Relaxed structures: Cd5Se3Te2

Shear strain was applied to Cd5Se3Te2 between [100] and [001]. The strain is the decrease of the right angle between them, in hundredths of a radian. Indices refer to the conventional cell of the ordered crystal (Imm2). On the cubic axes of the simpler crystal in which Se and Te aren't told apart, [001] is of the type <100> and [100] is of the type <110>. Only the atoms relaxed in the strained cells.

Cd5Se3Te2 (Imm2), +1.12% shear strain between [100] and [001], relaxed in PBE (VASP):
{"group": "Cm", "cell": {"a": 7.744, "b": 22.547, "c": 4.506, "beta": 124.94}, "sites": [["Cd", "2a", 0.0137, 0, 0.0151], ["Cd", "4b", 0.0119, 0.4054, 0.0136], ["Cd", "4b", 0.4803, 0.3063, 0.9817], ["Se", "2a", 0.2516, 0, 0.7504], ["Se", "4b", 0.2493, 0.4059, 0.7481], ["Te", "4b", 0.2508, 0.1974, 0.7488]]}

Cd5Se3Te2 (Imm2), +2.25% shear strain between [100] and [001], relaxed in PBE (VASP):
{"group": "Cm", "cell": {"a": 7.702, "b": 22.547, "c": 4.506, "beta": 124.51}, "sites": [["Cd", "2a", 0.4864, 0.5, 0.9832], ["Cd", "4b", 0.0198, 0.1937, 0.0173], ["Cd", "4b", 0.4881, 0.0946, 0.9846], ["Se", "2a", 0.2484, 0.5, 0.2505], ["Se", "4b", 0.2506, 0.0941, 0.2529], ["Te", "4b", 0.2492, 0.3026, 0.2535]]}

Cd5Se3Te2 (Imm2), +3.38% shear strain between [100] and [001], relaxed in PBE (VASP):
{"group": "Cm", "cell": {"a": 7.661, "b": 22.547, "c": 4.507, "beta": 124.08}, "sites": [["Cd", "2a", 0.4864, 0.5, 0.9816], ["Cd", "4b", 0.0198, 0.1937, 0.0163], ["Cd", "4b", 0.4881, 0.0946, 0.9826], ["Se", "2a", 0.2483, 0.5, 0.2514], ["Se", "4b", 0.2506, 0.0941, 0.2538], ["Te", "4b", 0.2491, 0.3026, 0.2558]]}
